Crystal record: TaMoW2 (Fm-3m)

This crystal was derived from TaNbW2 (Fm-3m) by replacing Nb by Mo.

r2SCAN: meta-GGA DFT (our DFT code), gave the structure
HSE06: hybrid DFT (our DFT code), relaxed for itself

Computing times, on virtual CPUs of a shared AMD EPYC server
Method | k-points | One run
r2SCAN (our DFT code) | 9×9×9 | 16 s on 1 CPU
mBEEF (VASP) | 9×9×9 | not given
rSCAN (GPAW) | 9×9×9 | not given
HISS (our DFT code) | 7×7×7 | 25 s on 2 CPUs
HSE06 (our DFT code) | 7×7×7 | 24 s on 2 CPUs
PBEsol+DMFT (w2dynamics) | 16×16×16 | not given
One run is the wall time to compute the 4-atom cell from scratch, at fixed geometry with those k-points, plus any analysis of its bands, orbitals and charges, which differs between methods. DMFT's k-points and times are for primitive cells, which can have fewer atoms, and one run covers its bands and all the iterations of its loop.

The plasma energy is the unscreened one, from the bands' slopes on the Fermi surface, which was sampled on a fine grid of its own, and not on the k-mesh. It is not the plasmon's energy, which is shifted by transitions between bands. Among metals that have been measured, Drude fits to optical data mostly come within 10% of such values for simple and noble metals. They are up to about 40% lower for transition metals and their compounds, and lower still for strongly correlated ones. Spin-orbit coupling can matter with Ta and W: in tests on metals with 5d elements, it lowered the plasma energy by 5% typically and 17% at most. The resistivity is only the part that phonons cause in a perfect, ordered crystal, by the Boltzmann equation with harmonic phonons and no thermal expansion. ABINIT's is scaled to our DFT code's PBEsol plasma energy. In tests, half of 74 compounds measured 1.1 to 2 times r2SCAN's value, or 1.2 to 2.1 times PBEsol's, in part from their defects. A quarter measured more, carbides often several times as much, and a few about a third less than was computed. Spin-orbit coupling is left out, and can matter with Ta or W: in tests with Ta, W, Re, Ir and Pt, leaving it out put the resistivity 4 to 36% low. HSE06 tends to make a metal's bands too wide and its moments too large, so a GGA is often nearer to measurement.

The crystal is cubic (Fm-3m). Its primitive cell in extended XYZ format, in Å:
4
Lattice="0 3.191 3.191 3.191 0 3.191 3.191 3.191 0" pbc="T T T"
Mo 3.191 3.191 3.191
Ta 0 0 0
W 1.596 1.596 1.596
W 4.787 4.787 4.787

At 0 K, r2SCAN finds no imaginary vibration in a supercell of 256 atoms.

Formation energy (eV/atom): r2SCAN gives −0.075, HSE06 gives −0.070
Volume per atom (Å³): r2SCAN gives 16.25, HSE06 gives 16.16
Resistivity from phonons at 300 K (mean over directions), in μΩ cm: r2SCAN gives 5.16
Drude plasma energy (mean over directions), in eV: r2SCAN gives 7.18

It has no band gap in r2SCAN, and the states at the Fermi level are mainly W d and Mo d. It has none in HISS or HSE06 either. Dynamical mean-field theory (PBEsol+DMFT in w2dynamics; U = 3.2 eV and J = 0.53 eV on Mo d) describes the paramagnet at 600 K. Such results depend on U and J. The paramagnet is a Fermi liquid. It has a mass enhancement of 1.0 and no large unscreened d moment.